Relaxed structures: FeCoB

Films of FeCoB with (010) faces were cut to different thicknesses. Each has the bulk's composition, and bare surfaces. Indices refer to the conventional cell of the ordered crystal (Pbcm). On the tetragonal axes of the simpler crystal in which Fe and Co aren't told apart, (010) is of the type {100}. The in-plane lattice was held at the bulk's, and all atoms relaxed.

The (010) surface of FeCoB (Pbcm), 5.0 Å film, spin-polarized, relaxed in PBE (VASP):
12
Lattice="4.2043 0 0 0 5.0257 0 0 0 17.1941" pbc="T T F"
Fe 3.153 4.671 6.571
Co 1.051 2.676 6.66
B 2.249 1.271 7.488
B 4.058 1.271 7.488
Fe 1.051 4.643 7.947
Co 3.153 2.978 8.113
Co 1.051 2.048 9.082
Fe 3.153 0.383 9.247
B 0.147 3.754 9.706
B 1.955 3.754 9.706
Co 3.153 2.349 10.534
Fe 1.051 0.355 10.623

The (010) surface of FeCoB (Pbcm), 7.5 Å film, spin-polarized, relaxed in PBE (VASP):
18
Lattice="4.2043 0 0 0 5.0257 0 0 0 19.7098" pbc="T T F"
Fe 3.153 4.683 6.586
Co 1.051 2.761 6.665
B 2.225 1.306 7.442
B 4.082 1.306 7.442
Fe 1.051 4.628 8.038
Co 3.153 2.989 8.137
Co 1.051 2.102 9.044
Fe 3.153 0.396 9.111
B 0 3.748 9.855
B 2.102 3.748 9.855
Fe 1.051 0.396 10.599
Co 3.153 2.102 10.666
Co 1.051 2.989 11.573
Fe 3.153 4.628 11.672
B 0.123 1.306 12.268
B 1.979 1.306 12.268
Co 3.153 2.761 13.045
Fe 1.051 4.683 13.123

The (010) surface of FeCoB (Pbcm), 10.1 Å film, spin-polarized, relaxed in PBE (VASP):
24
Lattice="4.2043 0 0 0 5.0257 0 0 0 22.2256" pbc="T T F"
Fe 3.153 4.67 6.584
Co 1.051 2.772 6.659
B 2.219 1.302 7.429
B 4.088 1.302 7.429
Co 3.153 2.982 8.135
Fe 1.051 4.626 8.056
Co 1.051 2.089 9.039
Fe 3.153 0.403 9.095
B 0.016 3.741 9.844
B 2.086 3.741 9.844
Fe 1.051 0.419 10.662
Co 3.153 2.096 10.694
Co 1.051 2.93 11.531
Fe 3.153 4.606 11.564
B 2.119 1.285 12.381
B 4.188 1.285 12.381
Fe 1.051 4.623 13.131
Co 3.153 2.936 13.187
Co 1.051 2.043 14.091
Fe 3.153 0.4 14.17
B 0.116 3.724 14.797
B 1.986 3.724 14.797
Fe 1.051 0.355 15.642
Co 3.153 2.254 15.567
